Relaxed structures: Ge2Te5

Shear strain was applied to Ge2Te5 between [100] and [010]. The strain is the decrease of the right angle between them, in hundredths of a radian. Only the atoms relaxed in the strained cells.

Ge2Te5 (C2/m), unstable to distortion according to a learned potential, relaxed in HSE06 (VASP):
{"group": "C2/m", "cell": {"a": 14.097, "b": 4.154, "c": 9.732, "beta": 125.95}, "sites": [["Ge", "4i", 0.1223, 0.5, 0.3725], ["Te", "2a", 0, 0, 0], ["Te", "4i", 0.0992, 0.5, 0.894], ["Te", "4i", 0.12, 0, 0.5624]]}

Ge2Te5 (C2/m), unstable to distortion according to a learned potential, relaxed in PBEsol (GPAW):
{"group": "C2/m", "cell": {"a": 13.507, "b": 4.157, "c": 9.078, "beta": 125.47}, "sites": [["Ge", "4i", 0.122, 0.5, 0.3656], ["Te", "2a", 0, 0, 0], ["Te", "4i", 0.1152, 0.5, 0.9041], ["Te", "4i", 0.1311, 0, 0.5768]]}

Ge2Te5 (C2/m), unstable to distortion according to a learned potential, relaxed in optPBE-vdW (VASP):
{"group": "C2/m", "cell": {"a": 14.146, "b": 4.247, "c": 9.758, "beta": 126.36}, "sites": [["Ge", "4i", 0.1211, 0.5, 0.3702], ["Te", "2a", 0, 0, 0], ["Te", "4i", 0.1069, 0.5, 0.9012], ["Te", "4i", 0.1252, 0, 0.5681]]}

Ge2Te5 (C2/m), unstable to distortion according to a learned potential, relaxed in vdW-DF-C09 (SIESTA):
{"group": "C2/m", "cell": {"a": 13.722, "b": 4.224, "c": 9.26, "beta": 125.57}, "sites": [["Ge", "4i", 0.1212, 0.5, 0.3664], ["Te", "2a", 0, 0, 0], ["Te", "4i", 0.1164, 0.5, 0.9048], ["Te", "4i", 0.1321, 0, 0.5781]]}

Ge2Te5 (C2/m), +1.8% shear strain between [100] and [010], relaxed in HSE06 (VASP):
{"group": "P-1", "cell": {"a": 4.154, "b": 7.315, "c": 8.237, "alpha": 77.11, "beta": 75.58, "gamma": 74.54}, "sites": [["Ge", "2i", 0.3817, 0.8723, 0.3722], ["Te", "1a", 0, 0, 0], ["Te", "2i", 0.12, 0.3224, 0.4377], ["Te", "2i", 0.4083, 0.3043, 0.8945]]}

Ge2Te5 (C2/m), +1.8% shear strain between [100] and [010], relaxed in PBEsol (GPAW) (doubtful: the differences between the cells may be largely numerical noise or rounding):
{"group": "P-1", "cell": {"a": 4.156, "b": 7.033, "c": 7.813, "alpha": 75.2, "beta": 74.78, "gamma": 73.85}, "sites": [["Ge", "2i", 0.3814, 0.8785, 0.3656], ["Te", "1a", 0, 0, 0], ["Te", "2i", 0.1316, 0.3144, 0.4232], ["Te", "2i", 0.392, 0.3262, 0.9042]]}

Ge2Te5 (C2/m), +1.8% shear strain between [100] and [010], relaxed in r2SCAN (VASP):
{"group": "P-1", "cell": {"a": 4.178, "b": 7.277, "c": 8.307, "alpha": 78.03, "beta": 75.61, "gamma": 74.35}, "sites": [["Ge", "2i", 0.3806, 0.8709, 0.3737], ["Te", "1a", 0, 0, 0], ["Te", "2i", 0.1255, 0.3144, 0.4362], ["Te", "2i", 0.4068, 0.3076, 0.8938]]}

Ge2Te5 (C2/m), +1.8% shear strain between [100] and [010], relaxed in optPBE-vdW (VASP) (doubtful: the differences between the cells may be largely numerical noise or rounding):
{"group": "P-1", "cell": {"a": 4.247, "b": 7.347, "c": 8.238, "alpha": 77.31, "beta": 75.25, "gamma": 74.24}, "sites": [["Ge", "2i", 0.3825, 0.8721, 0.3702], ["Te", "1a", 0, 0, 0], ["Te", "2i", 0.1255, 0.3178, 0.4319], ["Te", "2i", 0.4004, 0.3127, 0.901]]}

Ge2Te5 (C2/m), +1.8% shear strain between [100] and [010], relaxed in vdW-DF-C09 (SIESTA) (doubtful: the differences between the cells may be largely numerical noise or rounding):
{"group": "P-1", "cell": {"a": 4.224, "b": 7.143, "c": 7.954, "alpha": 75.47, "beta": 74.8, "gamma": 73.84}, "sites": [["Ge", "2i", 0.3826, 0.8759, 0.3677], ["Te", "1a", 0, 0, 0], ["Te", "2i", 0.1318, 0.3143, 0.4211], ["Te", "2i", 0.3911, 0.3278, 0.9036]]}

Ge2Te5 (C2/m), +3.6% shear strain between [100] and [010], relaxed in HSE06 (VASP):
{"group": "P-1", "cell": {"a": 4.155, "b": 7.28, "c": 8.231, "alpha": 77.34, "beta": 75.75, "gamma": 75.5}, "sites": [["Ge", "2i", 0.3849, 0.8723, 0.3722], ["Te", "1a", 0, 0, 0], ["Te", "2i", 0.1204, 0.3227, 0.4376], ["Te", "2i", 0.416, 0.3042, 0.8944]]}

Ge2Te5 (C2/m), +3.6% shear strain between [100] and [010], relaxed in PBEsol (GPAW) (doubtful: the differences between the cells may be largely numerical noise or rounding):
{"group": "P-1", "cell": {"a": 4.157, "b": 6.998, "c": 7.806, "alpha": 75.44, "beta": 74.96, "gamma": 74.8}, "sites": [["Ge", "2i", 0.3849, 0.8788, 0.3657], ["Te", "1a", 0, 0, 0], ["Te", "2i", 0.1318, 0.3145, 0.4234], ["Te", "2i", 0.3992, 0.326, 0.904]]}

Ge2Te5 (C2/m), +3.6% shear strain between [100] and [010], relaxed in r2SCAN (VASP):
{"group": "P-1", "cell": {"a": 4.178, "b": 7.242, "c": 8.301, "alpha": 78.26, "beta": 75.77, "gamma": 75.31}, "sites": [["Ge", "2i", 0.384, 0.871, 0.3737], ["Te", "1a", 0, 0, 0], ["Te", "2i", 0.126, 0.3142, 0.4362], ["Te", "2i", 0.4143, 0.3075, 0.8938]]}

Ge2Te5 (C2/m), +3.6% shear strain between [100] and [010], relaxed in optPBE-vdW (VASP) (doubtful: the differences between the cells may be largely numerical noise or rounding):
{"group": "P-1", "cell": {"a": 4.247, "b": 7.311, "c": 8.231, "alpha": 77.55, "beta": 75.41, "gamma": 75.19}, "sites": [["Ge", "2i", 0.3857, 0.8725, 0.37], ["Te", "1a", 0, 0, 0], ["Te", "2i", 0.1259, 0.3174, 0.4321], ["Te", "2i", 0.4078, 0.3126, 0.9011]]}

Ge2Te5 (C2/m), +3.6% shear strain between [100] and [010], relaxed in vdW-DF-C09 (SIESTA) (doubtful: the differences between the cells may be largely numerical noise or rounding):
{"group": "P-1", "cell": {"a": 4.225, "b": 7.108, "c": 7.947, "alpha": 75.71, "beta": 74.98, "gamma": 74.78}, "sites": [["Ge", "2i", 0.3867, 0.8764, 0.3675], ["Te", "1a", 0, 0, 0], ["Te", "2i", 0.1318, 0.3136, 0.4214], ["Te", "2i", 0.3976, 0.3274, 0.904]]}

Ge2Te5 (C2/m), +5.4% shear strain between [100] and [010], relaxed in HSE06 (VASP):
{"group": "P-1", "cell": {"a": 4.156, "b": 7.245, "c": 8.225, "alpha": 77.58, "beta": 75.92, "gamma": 76.46}, "sites": [["Ge", "2i", 0.3884, 0.8726, 0.3719], ["Te", "1a", 0, 0, 0], ["Te", "2i", 0.1207, 0.3225, 0.4378], ["Te", "2i", 0.4236, 0.3042, 0.8946]]}

Ge2Te5 (C2/m), +5.4% shear strain between [100] and [010], relaxed in PBEsol (GPAW) (doubtful: the differences between the cells may be largely numerical noise or rounding):
{"group": "P-1", "cell": {"a": 4.158, "b": 6.963, "c": 7.8, "alpha": 75.68, "beta": 75.15, "gamma": 75.75}, "sites": [["Ge", "2i", 0.3882, 0.8793, 0.3657], ["Te", "1a", 0, 0, 0], ["Te", "2i", 0.1321, 0.3143, 0.4236], ["Te", "2i", 0.4067, 0.3257, 0.9039]]}

Ge2Te5 (C2/m), +5.4% shear strain between [100] and [010], relaxed in r2SCAN (VASP):
{"group": "P-1", "cell": {"a": 4.179, "b": 7.207, "c": 8.295, "alpha": 78.5, "beta": 75.93, "gamma": 76.27}, "sites": [["Ge", "2i", 0.3863, 0.8712, 0.3737], ["Te", "1a", 0, 0, 0], ["Te", "2i", 0.1269, 0.3141, 0.4363], ["Te", "2i", 0.4219, 0.3073, 0.8937]]}

Ge2Te5 (C2/m), +5.4% shear strain between [100] and [010], relaxed in optPBE-vdW (VASP) (doubtful: the differences between the cells may be largely numerical noise or rounding):
{"group": "P-1", "cell": {"a": 4.248, "b": 7.275, "c": 8.225, "alpha": 77.79, "beta": 75.58, "gamma": 76.14}, "sites": [["Ge", "2i", 0.3887, 0.8728, 0.3702], ["Te", "1a", 0, 0, 0], ["Te", "2i", 0.1263, 0.3172, 0.4321], ["Te", "2i", 0.4153, 0.3124, 0.9009]]}

Ge2Te5 (C2/m), +5.4% shear strain between [100] and [010], relaxed in vdW-DF-C09 (SIESTA) (doubtful: the differences between the cells may be largely numerical noise or rounding):
{"group": "P-1", "cell": {"a": 4.226, "b": 7.072, "c": 7.94, "alpha": 75.96, "beta": 75.17, "gamma": 75.74}, "sites": [["Ge", "2i", 0.3893, 0.8766, 0.3679], ["Te", "1a", 0, 0, 0], ["Te", "2i", 0.1321, 0.3138, 0.4212], ["Te", "2i", 0.4045, 0.327, 0.9034]]}
